Relaxed structures: Mn2SeTe

In Mn2SeTe, every Mn atom was replaced by Cr, Fe or Sn. Each began in the structure of Mn2SeTe, and the atoms and the lattice relaxed within its symmetry.

Sn2SeTe (P4mm), unstable to distortion according to a learned potential, relaxed in rev-vdW-DF2 (VASP):
{"group": "P4mm", "cell": {"a": 4.254, "c": 6.037}, "sites": [["Se", "1b", 0.5, 0.5, 0.4335], ["Sn", "2c", 0, 0.5, 0.0035], ["Te", "1a", 0, 0, 0.5595]]}

Cr2SeTe (P4mm), held on the lattice of Mn2SeTe, spin-polarized, relaxed in rev-vdW-DF2 (VASP):
{"group": "P4mm", "cell": {"a": 3.629, "c": 6.096}, "sites": [["Cr", "2c", 0, 0.5, 0.0098], ["Se", "1b", 0.5, 0.5, 0.276], ["Te", "1a", 0, 0, 0.7044]]}
